Relaxed structures: Sr2RuH6

In Sr2RuH6, a fraction x of the Sr atoms was replaced by Ca. Every composition used one cell of 9 atoms with 2 of these sites, and the atoms and the lattice relaxed.

Sr2RuH6 (Fm-3m), relaxed in HSE06 (VASP):
{"group": "Fm-3m", "cell": {"a": 7.582}, "sites": [["H", "24e", 0, 0, 0.2264], ["Ru", "4a", 0, 0, 0], ["Sr", "8c", 0.25, 0.25, 0.25]]}

Sr2RuH6 (Fm-3m), relaxed in LDA (GPAW):
{"group": "Fm-3m", "cell": {"a": 7.443}, "sites": [["H", "24e", 0, 0, 0.2288], ["Ru", "4a", 0, 0, 0], ["Sr", "8c", 0.25, 0.25, 0.25]]}

Sr2RuH6 (Fm-3m), relaxed in rMS-RPBEl (VASP):
{"group": "Fm-3m", "cell": {"a": 7.685}, "sites": [["H", "24e", 0, 0, 0.2246], ["Ru", "4a", 0, 0, 0], ["Sr", "8c", 0.25, 0.25, 0.25]]}

Sr2RuH6 (Fm-3m), relaxed in r2SCANh (VASP):
{"group": "Fm-3m", "cell": {"a": 7.584}, "sites": [["H", "24e", 0, 0, 0.2262], ["Ru", "4a", 0, 0, 0], ["Sr", "8c", 0.25, 0.25, 0.25]]}

Sr2RuH6 (Fm-3m), relaxed in WC (SIESTA):
{"group": "Fm-3m", "cell": {"a": 7.539}, "sites": [["H", "24e", 0, 0, 0.2284], ["Ru", "4a", 0, 0, 0], ["Sr", "8c", 0.25, 0.25, 0.25]]}

SrCaRuH6 (F-43m), relaxed in PBEsol (Quantum ESPRESSO):
{"group": "F-43m", "cell": {"a": 7.331}, "sites": [["Ca", "4d", 0.25, 0.25, 0.75], ["H", "24f", 0, 0, 0.2332], ["Ru", "4a", 0, 0, 0], ["Sr", "4c", 0.25, 0.25, 0.25]]}

SrCaRuH6 (F-43m), relaxed in LDA (GPAW):
{"group": "F-43m", "cell": {"a": 7.256}, "sites": [["Ca", "4d", 0.25, 0.25, 0.75], ["H", "24f", 0, 0, 0.2341], ["Ru", "4a", 0, 0, 0], ["Sr", "4c", 0.25, 0.25, 0.25]]}

SrCaRuH6 (F-43m), relaxed in rMS-RPBEl (VASP):
{"group": "F-43m", "cell": {"a": 7.497}, "sites": [["Ca", "4d", 0.25, 0.25, 0.75], ["H", "24f", 0, 0, 0.2295], ["Ru", "4a", 0, 0, 0], ["Sr", "4c", 0.25, 0.25, 0.25]]}

SrCaRuH6 (F-43m), relaxed in r2SCANh (VASP):
{"group": "F-43m", "cell": {"a": 7.398}, "sites": [["Ca", "4d", 0.25, 0.25, 0.75], ["H", "24f", 0, 0, 0.2311], ["Ru", "4a", 0, 0, 0], ["Sr", "4c", 0.25, 0.25, 0.25]]}

SrCaRuH6 (F-43m), relaxed in WC (SIESTA):
{"group": "F-43m", "cell": {"a": 7.353}, "sites": [["Ca", "4d", 0.25, 0.25, 0.75], ["H", "24f", 0, 0, 0.2336], ["Ru", "4a", 0, 0, 0], ["Sr", "4c", 0.25, 0.25, 0.25]]}

Ca2RuH6 (Fm-3m), relaxed in HSE06 (VASP):
{"group": "Fm-3m", "cell": {"a": 7.186}, "sites": [["Ca", "8c", 0.25, 0.25, 0.25], ["H", "24e", 0, 0, 0.2371], ["Ru", "4a", 0, 0, 0]]}

Ca2RuH6 (Fm-3m), relaxed in LDA (GPAW):
{"group": "Fm-3m", "cell": {"a": 7.042}, "sites": [["Ca", "8c", 0.25, 0.25, 0.25], ["H", "24e", 0, 0, 0.2406], ["Ru", "4a", 0, 0, 0]]}

Ca2RuH6 (Fm-3m), relaxed in rMS-RPBEl (VASP):
{"group": "Fm-3m", "cell": {"a": 7.289}, "sites": [["Ca", "8c", 0.25, 0.25, 0.25], ["H", "24e", 0, 0, 0.2352], ["Ru", "4a", 0, 0, 0]]}

Ca2RuH6 (Fm-3m), relaxed in r2SCANh (VASP):
{"group": "Fm-3m", "cell": {"a": 7.186}, "sites": [["Ca", "8c", 0.25, 0.25, 0.25], ["H", "24e", 0, 0, 0.2368], ["Ru", "4a", 0, 0, 0]]}

Ca2RuH6 (Fm-3m), relaxed in WC (SIESTA):
{"group": "Fm-3m", "cell": {"a": 7.136}, "sites": [["Ca", "8c", 0.25, 0.25, 0.25], ["H", "24e", 0, 0, 0.2399], ["Ru", "4a", 0, 0, 0]]}
